Relaxed structures: SnPtTe4

In SnPtTe4, a fraction x of the Te atoms was replaced by S. Every composition used one cell of 12 atoms with 8 of these sites, and the atoms and the lattice relaxed.

SnPtTe4 (P-1), relaxed in rev-vdW-DF2 (VASP):
{"group": "P-1", "cell": {"a": 4.1, "b": 6.42, "c": 7.076, "alpha": 79.43, "beta": 89.99, "gamma": 71.5}, "sites": [["Pt", "1a", 0, 0, 0], ["Sn", "1f", 0.5, 0, 0.5], ["Te", "2i", 0.1391, 0.72, 0.3509], ["Te", "2i", 0.376, 0.2499, 0.099]]}

SnPtTe4 (P-1), relaxed in LDA (GPAW):
{"group": "P-1", "cell": {"a": 4.026, "b": 6.247, "c": 6.947, "alpha": 79.19, "beta": 89.99, "gamma": 71.28}, "sites": [["Pt", "1a", 0, 0, 0], ["Sn", "1f", 0.5, 0, 0.5], ["Te", "2i", 0.1411, 0.7168, 0.3511], ["Te", "2i", 0.3742, 0.2527, 0.0972]]}

SnPtTe4 (P-1), relaxed in r2SCAN+rVV10 (VASP):
{"group": "P-1", "cell": {"a": 4.082, "b": 6.515, "c": 7.028, "alpha": 79.77, "beta": 89.97, "gamma": 71.79}, "sites": [["Pt", "1a", 0, 0, 0], ["Sn", "1f", 0.5, 0, 0.5], ["Te", "2i", 0.1347, 0.73, 0.3519], ["Te", "2i", 0.3787, 0.2432, 0.1028]]}

SnPtTe2S2 (P-1), relaxed in LDA (GPAW):
{"group": "P-1", "cell": {"a": 5.871, "b": 7.527, "c": 7.545, "alpha": 60.54, "beta": 76.66, "gamma": 76.32}, "sites": [["Pt", "1a", 0, 0, 0], ["Pt", "1b", 0, 0, 0.5], ["S", "2i", 0.2002, 0.1121, 0.6565], ["S", "2i", 0.2306, 0.6662, 0.1229], ["Sn", "1c", 0, 0.5, 0], ["Sn", "1g", 0, 0.5, 0.5], ["Te", "2i", 0.2884, 0.1135, 0.1442], ["Te", "2i", 0.3097, 0.6531, 0.6199]]}

SnPtTe2S2 (P-1), relaxed in r2SCAN+rVV10 (VASP):
{"group": "P-1", "cell": {"a": 6.238, "b": 7.585, "c": 7.6, "alpha": 60.55, "beta": 77.25, "gamma": 76.9}, "sites": [["Pt", "1a", 0, 0, 0], ["Pt", "1b", 0, 0, 0.5], ["S", "2i", 0.1916, 0.1161, 0.6555], ["S", "2i", 0.2156, 0.6642, 0.1249], ["Sn", "1c", 0, 0.5, 0], ["Sn", "1g", 0, 0.5, 0.5], ["Te", "2i", 0.2742, 0.1165, 0.1448], ["Te", "2i", 0.2937, 0.6523, 0.6219]]}

SnPtTeS3 (P1), relaxed in rev-vdW-DF2 (VASP):
12
Lattice="-1.9964 -5.7871 0.158 3.7662 -1.2804 6.3107 -3.7762 -1.1387 6.3318" pbc="T T T"
S -1.973 -4.876 2.368
S -0.03 -2.219 4.121
Te -0.085 -5.311 5.862
Te -3.856 -5.24 5.873
Pt -3.777 -1.173 6.345
Pt -0.006 -1.244 6.335
S 1.854 -2.752 6.976
S -1.917 -2.682 6.986
S -1.978 -6.086 8.69
Sn -1.895 -1.86 9.416
Sn 1.876 -1.93 9.405
S -0.035 -3.429 10.442

SnPtS4 (C2/m), relaxed in rev-vdW-DF2 (VASP):
{"group": "C2/m", "cell": {"a": 11.246, "b": 3.63, "c": 6.264, "beta": 101.19}, "sites": [["Pt", "2a", 0, 0, 0], ["S", "4i", 0.1183, 0.5, 0.8963], ["S", "4i", 0.1279, 0, 0.3549], ["Sn", "2d", 0, 0.5, 0.5]]}

SnPtS4 (started in C2/m), relaxed in LDA (GPAW):
{"group": "P-1", "cell": {"a": 3.583, "b": 5.723, "c": 6.18, "alpha": 100.99, "beta": 90.0, "gamma": 108.2}, "sites": [["Pt", "1a", 0, 0, 0], ["S", "2i", 0.1299, 0.2604, 0.3556], ["S", "2i", 0.3801, 0.7596, 0.1019], ["Sn", "1f", 0.5, 0, 0.5]]}
